Zr3GeO8 (C2/m)

This crystal was derived from Sn3GeO8 (C2/m; itself made from SnO2 by substitution) by replacing Sn by Zr.

PBE: plane-wave DFT (VASP), gave the structure
HSE06@PBE: hybrid DFT (GPAW), at the PBE geometry
MACE-MPA-0: machine-learned potential, relaxed for itself
r2SCAN: meta-GGA DFT (GPAW), at the PBE geometry

Computing times, on virtual CPUs of a shared server
Method | k-points | One run
PBE (VASP) | 5×5×5 | not given
r2SCAN (GPAW) | 5×5×5 | 14 min on 8 CPUs
HSE06@PBE (GPAW) | 3×3×3 | 6.8 min on 4 CPUs
MACE-MPA-0 | n/a | under 1 s on 1 CPU
One run is the wall time to compute the 12-atom cell from scratch, at fixed geometry with those k-points, plus any analysis of its bands, orbitals and charges, which differs between methods.

{"space_group": "C2/m (No. 12)", "abc_angstrom": [9.528, 6.395, 4.819], "angles": [90, 90.18, 90], "sites": [["O", "4i", 0.1506, 0, 0.2844], ["O", "8j", 0.4052, 0.2698, 0.1858], ["O", "4i", 0.6453, 0, 0.3218], ["Ge", "2a", 0, 0, 0], ["Zr", "4f", 0.25, 0.25, 0.5], ["Zr", "2b", 0, 0.5, 0]]}

Zr has 6 O at 2.07 to 2.14 Å; Ge has 6 O at 1.95 to 1.98 Å.

At 0 K, PBE finds no imaginary vibration at the zone centre.

Property | Method and value
Band gap (eV) | PBE gives 2.15, HSE06@PBE gives 3.89, r2SCAN gives 2.63
Formation energy (eV/atom) | PBE gives −2.912, MACE-MPA-0 gives −3.012
Volume per atom (Å³) | PBE gives 12.23, MACE-MPA-0 gives 12.38
Mean static permittivity | PBE gives 60.9
Bulk modulus (GPa) | PBE gives 193, MACE-MPA-0 gives 182
Harmonic-mean electron mass (m_e) | PBE gives 0.621
Harmonic-mean hole mass (m_e) | PBE gives 2.10
Long-wavelength refractive index | PBE gives 2.25

In PBE the gap is direct; the valence edge is mainly O p; the conduction edge is mainly Zr d and Ge s. The force field rigid-ion Morse disagrees on the bulk modulus, giving 262 GPa.